Relaxed structures: Sr2Rh4NiSb3

In Sr2Rh4NiSb3, every Sb atom was replaced by P, Sn or Bi. Each began in the structure of Sr2Rh4NiSb3, and the atoms and the lattice relaxed within its symmetry.

Sr2Rh4NiBi3 (P-4m2), held on the lattice of Sr2Rh4NiSb3, spin-polarized, relaxed in PBEsol (VASP):
{"group": "P-4m2", "cell": {"a": 4.346, "c": 10.73}, "sites": [["Bi", "1b", 0.5, 0.5, 0], ["Bi", "2g", 0, 0.5, 0.6383], ["Ni", "1a", 0, 0, 0], ["Rh", "1c", 0.5, 0.5, 0.5], ["Rh", "1d", 0, 0, 0.5], ["Rh", "2g", 0, 0.5, 0.8768], ["Sr", "2g", 0, 0.5, 0.2382]]}
